Relaxed structures: Zr2Ti2CN3

In Zr2Ti2CN3, every Zr atom was replaced by Mo or Hf. Each began in the structure of Zr2Ti2CN3, and the atoms and the lattice relaxed within its symmetry.

Mo2Ti2CN3 (R3m), unstable to distortion according to a learned potential, relaxed in PBEsol (VASP):
{"group": "R3m", "cell": {"a": 2.997, "c": 29.907}, "sites": [["C", "3a", 0, 0, 0.9991], ["Mo", "3a", 0, 0, 0.3732], ["Mo", "3a", 0, 0, 0.8737], ["N", "3a", 0, 0, 0.251], ["N", "3a", 0, 0, 0.4973], ["N", "3a", 0, 0, 0.7536], ["Ti", "3a", 0, 0, 0.1258], ["Ti", "3a", 0, 0, 0.6263]]}

Hf2Ti2CN3 (R3m), relaxed in r2SCAN (VASP):
{"group": "R3m", "cell": {"a": 3.131, "c": 30.47}, "sites": [["C", "3a", 0, 0, 0.002], ["Hf", "3a", 0, 0, 0.1256], ["Hf", "3a", 0, 0, 0.6251], ["N", "3a", 0, 0, 0.2475], ["N", "3a", 0, 0, 0.501], ["N", "3a", 0, 0, 0.7504], ["Ti", "3a", 0, 0, 0.3742], ["Ti", "3a", 0, 0, 0.8742]]}

Mo2Ti2CN3 (R3m), held on the lattice of Zr2Ti2CN3, relaxed in r2SCAN (VASP):
{"group": "R3m", "cell": {"a": 3.152, "c": 30.757}, "sites": [["C", "3a", 0, 0, 0.9995], ["Mo", "3a", 0, 0, 0.3712], ["Mo", "3a", 0, 0, 0.8722], ["N", "3a", 0, 0, 0.2497], ["N", "3a", 0, 0, 0.4973], ["N", "3a", 0, 0, 0.7547], ["Ti", "3a", 0, 0, 0.1276], ["Ti", "3a", 0, 0, 0.6278]]}

Mo2Ti2CN3 (R3m), held on the lattice of Zr2Ti2CN3, relaxed in PBEsol (VASP):
{"group": "R3m", "cell": {"a": 3.128, "c": 30.521}, "sites": [["C", "3a", 0, 0, 0.9996], ["Mo", "3a", 0, 0, 0.3717], ["Mo", "3a", 0, 0, 0.872], ["N", "3a", 0, 0, 0.2493], ["N", "3a", 0, 0, 0.4975], ["N", "3a", 0, 0, 0.754], ["Ti", "3a", 0, 0, 0.1281], ["Ti", "3a", 0, 0, 0.6279]]}
